Relaxed structures: In4GaSb5

Films of In4GaSb5 with (100) faces were cut to different thicknesses. Each has the bulk's composition, and bare surfaces. Indices refer to the conventional cell of the ordered crystal (I-4m2). On the cubic axes of the simpler crystal in which Ga and In aren't told apart, (100) is of the type {110}. The in-plane lattice was held at the bulk's, and all atoms relaxed.

The (100) surface of In4GaSb5 (I-4m2), 4.6 Å film, relaxed in r2SCAN:
20
Lattice="4.5861 0 0 0 32.2722 0 0 0 15.3247" pbc="T T F"
Sb 0 11.058 6.108
Sb 0 24.022 6.124
Sb 0 4.669 6.158
Sb 0 30.44 6.22
Sb 0 17.343 6.434
In 2.293 3.457 7.246
In 2.293 9.936 7.306
In 2.293 22.868 7.289
In 2.293 29.303 7.392
Ga 2.293 16.333 7.461
Ga 0 0.197 7.864
In 0 13.167 7.933
In 0 6.732 8.036
In 0 26.072 8.019
In 0 19.593 8.078
Sb 2.293 1.207 8.89
Sb 2.293 14.304 9.105
Sb 2.293 7.886 9.2
Sb 2.293 20.805 9.167
Sb 2.293 27.194 9.217

The (100) surface of In4GaSb5 (I-4m2), 4.6 Å film, relaxed in PBE:
20
Lattice="4.6492 0 0 0 32.5843 0 0 0 15.3247" pbc="T T F"
Sb 0 4.716 6.145
Sb 0 11.169 6.08
Sb 0 24.264 6.103
Sb 0 30.728 6.19
Sb 0 17.508 6.41
In 2.325 3.487 7.238
In 2.325 10.034 7.288
In 2.325 23.091 7.271
In 2.325 29.584 7.379
Ga 2.325 16.486 7.455
Ga 0 0.194 7.87
In 0 13.292 7.946
In 0 26.326 8.037
In 0 6.799 8.053
In 0 19.779 8.086
Sb 2.325 1.215 8.915
Sb 2.325 14.436 9.134
Sb 2.325 7.972 9.222
Sb 2.325 21.008 9.18
Sb 2.325 27.462 9.245

The (100) surface of In4GaSb5 (I-4m2), 7.0 Å film, relaxed in r2SCAN:
30
Lattice="4.5861 0 0 0 32.2722 0 0 0 17.6494" pbc="T T F"
Sb 0 4.846 6.236
Sb 0 11.418 6.233
Sb 0 24.238 6.233
Sb 0 17.58 6.291
Sb 0 30.883 6.365
In 2.293 3.396 6.962
In 2.293 9.966 6.958
Ga 2.293 16.355 7.028
In 2.293 22.787 6.957
In 2.293 29.386 6.994
Sb 2.293 1.255 8.825
In 0 6.11 8.825
Sb 2.293 7.833 8.825
In 0 12.675 8.825
Sb 2.293 14.399 8.825
In 0 18.938 8.825
Sb 2.293 20.654 8.825
In 0 25.499 8.825
Sb 2.293 27.22 8.825
Ga 0 32 8.825
Ga 2.293 16.355 10.621
In 2.293 3.396 10.688
In 2.293 9.966 10.692
In 2.293 22.787 10.692
In 2.293 29.386 10.655
Sb 0 30.883 11.284
Sb 0 4.846 11.414
Sb 0 11.418 11.417
Sb 0 17.58 11.358
Sb 0 24.238 11.416

The (100) surface of In4GaSb5 (I-4m2), 7.0 Å film, relaxed in PBE:
30
Lattice="4.6492 0 0 0 32.5843 0 0 0 17.6494" pbc="T T F"
Sb 0 4.893 6.206
Sb 0 11.528 6.203
Sb 0 24.475 6.203
Sb 0 17.759 6.261
Sb 0 31.18 6.333
In 2.325 3.431 6.941
In 2.325 10.064 6.937
In 2.325 23.011 6.935
Ga 2.325 16.52 7.006
In 2.325 29.669 6.969
Sb 2.325 1.262 8.825
In 0 6.163 8.825
Sb 2.325 7.904 8.825
In 0 12.791 8.825
Sb 2.325 14.533 8.825
In 0 19.119 8.825
Sb 2.325 20.853 8.825
In 0 25.74 8.825
Sb 2.325 27.48 8.825
Ga 0 32.295 8.825
Ga 2.325 16.52 10.643
In 2.325 3.431 10.708
In 2.325 10.064 10.713
In 2.325 23.011 10.715
In 2.325 29.669 10.68
Sb 0 31.18 11.316
Sb 0 4.893 11.444
Sb 0 11.528 11.446
Sb 0 17.759 11.389
Sb 0 24.475 11.446

The (100) surface of In4GaSb5 (I-4m2), 9.3 Å film, relaxed in r2SCAN:
40
Lattice="4.5861 0 0 0 32.2722 0 0 0 19.974" pbc="T T F"
Sb 0 4.824 6.191
Sb 0 24.212 6.165
Sb 0 11.437 6.251
Sb 0 17.545 6.306
Sb 0 30.894 6.349
In 2.293 3.46 7.083
In 2.293 10.066 7.137
In 2.293 22.858 7.07
In 2.293 29.474 7.138
Ga 2.293 16.416 7.187
In 0 25.627 8.635
In 0 6.239 8.66
In 0 12.827 8.736
In 0 19.086 8.706
Ga 0 32.127 8.715
Sb 2.293 1.321 8.903
Sb 2.293 7.904 8.933
Sb 2.293 20.753 8.925
Sb 2.293 27.291 8.889
Sb 2.293 14.498 9.007
Sb 0 4.617 11.049
Sb 0 24.04 11.041
Sb 0 30.634 10.967
Sb 0 11.155 11.085
Sb 0 17.458 11.071
In 2.293 28.963 11.238
In 2.293 2.95 11.268
In 2.293 9.49 11.339
Ga 2.293 15.991 11.26
In 2.293 22.375 11.314
Ga 0 0.28 12.787
In 0 13.338 12.836
In 0 26.202 12.837
In 0 6.722 12.904
In 0 19.596 12.891
Sb 2.293 14.758 13.625
Sb 2.293 1.409 13.668
Sb 2.293 27.573 13.723
Sb 2.293 8.076 13.809
Sb 2.293 20.96 13.783

The (100) surface of In4GaSb5 (I-4m2), 9.3 Å film, relaxed in PBE:
40
Lattice="4.6492 0 0 0 32.5843 0 0 0 19.974" pbc="T T F"
Sb 0 4.862 6.146
Sb 0 24.448 6.121
Sb 0 11.539 6.196
Sb 0 17.726 6.256
Sb 0 31.186 6.307
In 2.325 23.082 7.035
In 2.325 3.489 7.051
In 2.325 10.158 7.094
Ga 2.325 16.581 7.141
In 2.325 29.756 7.108
In 0 6.303 8.635
In 0 25.88 8.618
In 0 12.953 8.704
In 0 19.278 8.685
Ga 0 32.433 8.7
Sb 2.325 1.332 8.902
Sb 2.325 7.98 8.924
Sb 2.325 20.958 8.92
Sb 2.325 27.556 8.892
Sb 2.325 14.637 8.988
Sb 0 24.273 11.05
Sb 0 30.929 10.986
Sb 0 4.665 11.054
Sb 0 11.263 11.082
Sb 0 17.624 11.072
In 2.325 2.986 11.289
Ga 2.325 16.141 11.274
In 2.325 22.595 11.339
In 2.325 29.245 11.27
In 2.325 9.588 11.356
Ga 0 0.289 12.833
In 0 6.79 12.939
In 0 13.464 12.866
In 0 19.781 12.923
In 0 26.45 12.88
Sb 2.325 1.433 13.718
Sb 2.325 14.894 13.667
Sb 2.325 21.154 13.828
Sb 2.325 27.831 13.778
Sb 2.325 8.156 13.853
